Relaxed structures: KAg2SbCl6

In KAg2SbCl6, every Sb atom was replaced by P, As or Bi. Each began in the structure of KAg2SbCl6, and the atoms and the lattice relaxed within its symmetry.

KAg2SbCl6 (R3), relaxed in WC (SIESTA):
{"group": "R3", "cell": {"a": 7.07, "c": 20.284}, "sites": [["Ag", "3a", 0, 0, 0.2166], ["Ag", "3a", 0, 0, 0.8068], ["Cl", "9b", 0.0188, 0.6293, 0.0729], ["Cl", "9b", 0.0242, 0.3464, 0.5547], ["K", "3a", 0, 0, 0.9975], ["Sb", "3a", 0, 0, 0.4806]]}

KAg2PCl6 (R3), relaxed in r2SCAN (GPAW) (doubtful: it relaxed to a cell whose proportions differ from the given one's by over 8%):
{"group": "R3", "cell": {"a": 7.08, "c": 18.9}, "sites": [["Ag", "3a", 0, 0, 0.1783], ["Ag", "3a", 0, 0, 0.7674], ["Cl", "9b", 0.0192, 0.3361, 0.1106], ["Cl", "9b", 0.1008, 0.7155, 0.2667], ["K", "3a", 0, 0, 0.9996], ["P", "3a", 0, 0, 0.5386]]}

KAg2AsCl6 (R-3), unstable to distortion according to a learned potential, relaxed in PBEsol (VASP):
{"group": "R-3", "cell": {"a": 6.671, "c": 21.742}, "sites": [["Ag", "6c", 0, 0, 0.3204], ["As", "3a", 0, 0, 0], ["Cl", "18f", 0.013, 0.3148, 0.0654], ["K", "3b", 0, 0, 0.5]]}

KAg2AsCl6 (R-3), unstable to distortion according to a learned potential, relaxed in r2SCAN (GPAW):
{"group": "R-3", "cell": {"a": 6.759, "c": 21.627}, "sites": [["Ag", "6c", 0, 0, 0.179], ["As", "3b", 0, 0, 0.5], ["Cl", "18f", 0.0134, 0.7023, 0.5668], ["K", "3a", 0, 0, 0]]}

KAg2AsCl6 (R-3), unstable to distortion according to a learned potential, relaxed in WC (SIESTA):
{"group": "R-3", "cell": {"a": 6.682, "c": 21.864}, "sites": [["Ag", "6c", 0, 0, 0.1749], ["As", "3b", 0, 0, 0.5], ["Cl", "18f", 0.0099, 0.6953, 0.5664], ["K", "3a", 0, 0, 0]]}

KAg2BiCl6 (R-3), relaxed in PBEsol (VASP):
{"group": "R-3", "cell": {"a": 6.851, "c": 22.156}, "sites": [["Ag", "6c", 0, 0, 0.1763], ["Bi", "3b", 0, 0, 0.5], ["Cl", "18f", 0.0033, 0.3436, 0.7663], ["K", "3a", 0, 0, 0]]}

KAg2BiCl6 (R-3), relaxed in r2SCAN (GPAW):
{"group": "R-3", "cell": {"a": 6.935, "c": 22.108}, "sites": [["Ag", "6c", 0, 0, 0.1761], ["Bi", "3b", 0, 0, 0.5], ["Cl", "18f", 0.0011, 0.6563, 0.2352], ["K", "3a", 0, 0, 0]]}

KAg2BiCl6 (R-3), relaxed in WC (SIESTA):
{"group": "R-3", "cell": {"a": 6.851, "c": 22.263}, "sites": [["Ag", "6c", 0, 0, 0.3277], ["Bi", "3a", 0, 0, 0], ["Cl", "18f", 0.0028, 0.6627, 0.2652], ["K", "3b", 0, 0, 0.5]]}

KAg2AsCl6 (R3), held on the lattice of KAg2SbCl6, relaxed in PBEsol (VASP):
{"group": "R3", "cell": {"a": 7.015, "c": 20.513}, "sites": [["Ag", "3a", 0, 0, 0.1882], ["Ag", "3a", 0, 0, 0.7876], ["As", "3a", 0, 0, 0.5232], ["Cl", "9b", 0.0194, 0.3371, 0.1163], ["Cl", "9b", 0.0652, 0.6938, 0.2533], ["K", "3a", 0, 0, 0.008]]}

KAg2AsCl6 (R3), held on the lattice of KAg2SbCl6, relaxed in r2SCAN (GPAW) (doubtful: it relaxed to a cell whose proportions differ from the given one's by over 8%):
{"group": "R3", "cell": {"a": 7.15, "c": 18.748}, "sites": [["Ag", "3a", 0, 0, 0.2375], ["Ag", "3a", 0, 0, 0.8112], ["As", "3a", 0, 0, 0.4712], ["Cl", "9b", 0.0036, 0.352, 0.2209], ["Cl", "9b", 0.0427, 0.6232, 0.0671], ["K", "3a", 0, 0, 0.0004]]}
